Relaxed structures: YRe2SiC

In YRe2SiC, every Y atom was replaced by Sc, La or Dy. Each began in the structure of YRe2SiC, and the atoms and the lattice relaxed within its symmetry.

YRe2SiC (Cmcm), unstable to distortion according to a learned potential, relaxed in rSCAN (VASP):
{"group": "Cmcm", "cell": {"a": 3.938, "b": 10.877, "c": 7.239}, "sites": [["C", "4a", 0, 0, 0], ["Re", "8f", 0, 0.1737, 0.5618], ["Si", "4c", 0, 0.2649, 0.25], ["Y", "4c", 0, 0.4574, 0.75]]}

YRe2SiC (Cmcm), unstable to distortion according to a learned potential, relaxed in PBE (SIESTA):
{"group": "Cmcm", "cell": {"a": 3.953, "b": 10.917, "c": 7.306}, "sites": [["C", "4a", 0, 0, 0], ["Re", "8f", 0, 0.1736, 0.5616], ["Si", "4c", 0, 0.2647, 0.25], ["Y", "4c", 0, 0.4576, 0.75]]}

ScRe2SiC (Cmcm), unstable to distortion according to a learned potential, relaxed in rSCAN (VASP):
{"group": "Cmcm", "cell": {"a": 3.862, "b": 10.783, "c": 7.152}, "sites": [["C", "4a", 0, 0, 0], ["Re", "8f", 0, 0.1728, 0.5618], ["Sc", "4c", 0, 0.4579, 0.75], ["Si", "4c", 0, 0.2635, 0.25]]}

ScRe2SiC (Cmcm), unstable to distortion according to a learned potential, relaxed in PBE (SIESTA):
{"group": "Cmcm", "cell": {"a": 3.867, "b": 10.851, "c": 7.219}, "sites": [["C", "4a", 0, 0, 0], ["Re", "8f", 0, 0.1725, 0.5617], ["Sc", "4c", 0, 0.4581, 0.75], ["Si", "4c", 0, 0.2626, 0.25]]}

LaRe2SiC (Cmcm), unstable to distortion according to a learned potential, relaxed in PBEsol (VASP):
{"group": "Cmcm", "cell": {"a": 4.051, "b": 10.901, "c": 7.32}, "sites": [["C", "4a", 0, 0, 0], ["La", "4c", 0, 0.4573, 0.75], ["Re", "8f", 0, 0.1754, 0.5629], ["Si", "4c", 0, 0.2646, 0.25]]}

LaRe2SiC (Cmcm), unstable to distortion according to a learned potential, relaxed in rSCAN (VASP):
{"group": "Cmcm", "cell": {"a": 4.077, "b": 10.953, "c": 7.348}, "sites": [["C", "4a", 0, 0, 0], ["La", "4c", 0, 0.457, 0.75], ["Re", "8f", 0, 0.175, 0.5623], ["Si", "4c", 0, 0.2653, 0.25]]}

LaRe2SiC (Cmcm), unstable to distortion according to a learned potential, relaxed in PBE (SIESTA):
{"group": "Cmcm", "cell": {"a": 4.094, "b": 10.987, "c": 7.41}, "sites": [["C", "4a", 0, 0, 0], ["La", "4c", 0, 0.4568, 0.75], ["Re", "8f", 0, 0.175, 0.5621], ["Si", "4c", 0, 0.2654, 0.25]]}

ScRe2SiC (Cmcm), held on the lattice of YRe2SiC, relaxed in PBEsol (VASP):
{"group": "Cmcm", "cell": {"a": 3.918, "b": 10.839, "c": 7.22}, "sites": [["C", "4a", 0, 0, 0], ["Re", "8f", 0, 0.1732, 0.5621], ["Sc", "4c", 0, 0.4576, 0.75], ["Si", "4c", 0, 0.2645, 0.25]]}

ScRe2SiC (Cmcm), held on the lattice of YRe2SiC, relaxed in rSCAN (VASP):
{"group": "Cmcm", "cell": {"a": 3.937, "b": 10.879, "c": 7.24}, "sites": [["C", "4a", 0, 0, 0], ["Re", "8f", 0, 0.1728, 0.5616], ["Sc", "4c", 0, 0.4575, 0.75], ["Si", "4c", 0, 0.2654, 0.25]]}

ScRe2SiC (Cmcm), held on the lattice of YRe2SiC, relaxed in PBE (SIESTA):
{"group": "Cmcm", "cell": {"a": 3.953, "b": 10.918, "c": 7.306}, "sites": [["C", "4a", 0, 0, 0], ["Re", "8f", 0, 0.1727, 0.5616], ["Sc", "4c", 0, 0.4578, 0.75], ["Si", "4c", 0, 0.2649, 0.25]]}
